Relaxed structures: Ti3Al

Films of Ti3Al with (100) faces were cut to different thicknesses. Each has the bulk's composition, and bare surfaces. The in-plane lattice was held at the bulk's, and all atoms relaxed.

The (100) surface of Ti3Al (I4/mmm), 3.9 Å film, relaxed in r2SCAN:
8
Lattice="8.487 0 0 0 3.9601 0 0 0 14.9662" pbc="T T F"
Ti 2.022 0 6.59
Ti 6.465 0 6.59
Ti 4.243 1.98 6.558
Al 0 1.98 6.654
Al 4.243 0 8.312
Ti 0 0 8.408
Ti 2.222 1.98 8.376
Ti 6.265 1.98 8.376

The (100) surface of Ti3Al (I4/mmm), 3.9 Å film, relaxed in PBEsol:
8
Lattice="8.3756 0 0 0 3.9306 0 0 0 14.9662" pbc="T T F"
Ti 2.006 0 6.599
Ti 6.37 0 6.599
Al 0 1.965 6.616
Ti 4.188 1.965 6.579
Ti 0 0 8.387
Al 4.188 0 8.351
Ti 2.182 1.965 8.367
Ti 6.194 1.965 8.367

The (100) surface of Ti3Al (I4/mmm), 5.9 Å film, relaxed in r2SCAN:
12
Lattice="8.487 0 0 0 3.9601 0 0 0 16.9324" pbc="T T F"
Ti 2.069 0 6.58
Ti 6.418 0 6.58
Al 0 1.98 6.572
Ti 4.243 1.98 6.565
Ti 0 0 8.466
Al 4.243 0 8.466
Ti 2.271 1.98 8.466
Ti 6.216 1.98 8.466
Ti 2.069 0 10.352
Ti 6.418 0 10.352
Al 0 1.98 10.36
Ti 4.243 1.98 10.367

The (100) surface of Ti3Al (I4/mmm), 5.9 Å film, relaxed in PBEsol:
12
Lattice="8.3756 0 0 0 3.9306 0 0 0 16.9324" pbc="T T F"
Ti 2.044 0 6.601
Ti 6.331 0 6.601
Al 0 1.965 6.563
Ti 4.188 1.965 6.582
Ti 0 0 8.466
Al 4.188 0 8.466
Ti 2.238 1.965 8.466
Ti 6.138 1.965 8.466
Ti 2.044 0 10.331
Ti 6.331 0 10.331
Al 0 1.965 10.369
Ti 4.188 1.965 10.351

The (100) surface of Ti3Al (I4/mmm), 7.9 Å film, relaxed in r2SCAN:
16
Lattice="8.487 0 0 0 3.9601 0 0 0 18.8986" pbc="T T F"
Al 0 1.98 6.496
Ti 2.076 0 6.575
Ti 6.411 0 6.575
Ti 4.243 1.98 6.579
Ti 0 0 8.396
Al 4.243 0 8.426
Ti 2.143 1.98 8.444
Ti 6.344 1.98 8.444
Ti 2.101 0 10.455
Ti 6.386 0 10.455
Al 0 1.98 10.473
Ti 4.243 1.98 10.503
Ti 0 0 12.32
Ti 2.167 1.98 12.323
Ti 6.32 1.98 12.323
Al 4.243 0 12.402

The (100) surface of Ti3Al (I4/mmm), 7.9 Å film, relaxed in PBEsol:
16
Lattice="8.3756 0 0 0 3.9306 0 0 0 18.8986" pbc="T T F"
Al 0 1.965 6.49
Ti 2.063 0 6.599
Ti 6.313 0 6.599
Ti 4.188 1.965 6.606
Ti 0 0 8.384
Al 4.188 0 8.449
Ti 2.118 1.965 8.454
Ti 6.258 1.965 8.454
Ti 2.07 0 10.445
Ti 6.305 0 10.445
Al 0 1.965 10.449
Ti 4.188 1.965 10.514
Ti 0 0 12.293
Ti 2.125 1.965 12.299
Ti 6.251 1.965 12.299
Al 4.188 0 12.408
